Relaxed structures: Al2PBi

The amount of Hf in strained Al2PBi was varied, by putting it in place of one Al atom in cells of 64, 36 and 16 atoms. In each cell the atoms and the lattice normal to the strained plane relaxed.

Al2PBi (R-3m), under -1.2% of biaxial strain in the (0001) plane, relaxed in PBEsol:
{"group": "R-3m", "cell": {"a": 3.646, "c": 21.125}, "sites": [["Al", "6c", 0, 0, 0.2313], ["Bi", "3a", 0, 0, 0], ["P", "3b", 0, 0, 0.5]]}

Hf substituting for Al in Al2PBi (R-3m), under -1.2% of biaxial strain in the (0001) plane, 3.12% Hf, relaxed in PBEsol:
{"group": "R3m", "cell": {"a": 14.584, "c": 21.041}, "sites": [["Al", "3a", 0, 0, 0.2329], ["Al", "9b", 0.0016, 0.5008, 0.7675], ["Al", "9b", 0.0024, 0.5012, 0.232], ["Al", "9b", 0.0833, 0.1665, 0.4336], ["Al", "9b", 0.0855, 0.171, 0.9026], ["Al", "9b", 0.1667, 0.0834, 0.1022], ["Al", "9b", 0.1713, 0.0856, 0.5612], ["Al", "18c", 0.0007, 0.2435, 0.7677], ["Al", "18c", 0.0823, 0.4156, 0.898], ["Bi", "3a", 0, 0, 0.0005], ["Bi", "9b", 0.0804, 0.1608, 0.6644], ["Bi", "9b", 0.1668, 0.3336, 0.3324], ["Bi", "9b", 0.1683, 0.0842, 0.3333], ["Bi", "18c", 0.0822, 0.4121, 0.6676], ["Hf", "3a", 0, 0, 0.7688], ["P", "3a", 0, 0, 0.4994], ["P", "9b", 0.0007, 0.5004, 0.5001], ["P", "9b", 0.0833, 0.1666, 0.1673], ["P", "9b", 0.1669, 0.0835, 0.8393], ["P", "18c", 0.0017, 0.2523, 0.4985]]}

Hf substituting for Al in Al2PBi (R-3m), under -1.2% of biaxial strain in the (0001) plane, 5.56% Hf, relaxed in PBEsol:
36
Lattice="-1.8104 5.27 -7.0294 3.6587 -4.2029 -7.0294 -10.9383 0 0.0192" pbc="T T T"
Bi 1.838 1.061 -14.042
Al -7.255 2.127 -11.937
Al -3.625 2.119 -11.896
Al -0.001 2.097 -11.93
P -7.247 -0.012 -10.612
P -0.019 -0.011 -10.567
P -3.614 0.01 -10.542
P -1.794 3.159 -10.531
Al -3.627 -2.094 -9.167
Hf -9.076 1.075 -9.194
Al -5.487 1.071 -9.164
Al -7.301 -2.065 -9.122
Al 0.04 -2.08 -9.135
Al -1.781 1.075 -9.135
Bi -9.106 -0.984 -6.982
Bi -5.447 -1.026 -7.019
Bi -1.813 -1.047 -7.03
Bi -10.874 2.079 -6.982
Bi -7.302 2.099 -7.048
Bi -3.656 2.115 -7.014
Bi -5.465 5.249 -7.014
Al -3.636 0.004 -4.867
Al -5.475 3.154 -4.88
Al -1.843 3.153 -4.901
Al -7.275 0.038 -4.842
Al -0.016 -0.009 -4.831
Al -9.074 3.153 -4.842
P -7.293 -2.067 -3.582
P -3.642 -2.103 -3.517
P -9.116 1.052 -3.483
P -5.457 1.068 -3.512
P -1.82 1.07 -3.502
Al -9.098 -1.087 -2.093
Al -5.475 -1.084 -2.135
Al -1.815 -1.048 -2.148
Bi -7.271 -0.002 0.01

Hf substituting for Al in Al2PBi (R-3m), under -1.2% of biaxial strain in the (0001) plane, 12.5% Hf, relaxed in PBEsol:
{"group": "R3m", "cell": {"a": 7.292, "c": 21.107}, "sites": [["Al", "3a", 0, 0, 0.7623], ["Al", "9b", 0.0009, 0.5005, 0.7718], ["Al", "9b", 0.0027, 0.5014, 0.2342], ["Bi", "3a", 0, 0, 0.0047], ["Bi", "9b", 0.0126, 0.5063, 0.9982], ["Hf", "3a", 0, 0, 0.2252], ["P", "3a", 0, 0, 0.5011], ["P", "9b", 0.017, 0.5085, 0.498]]}
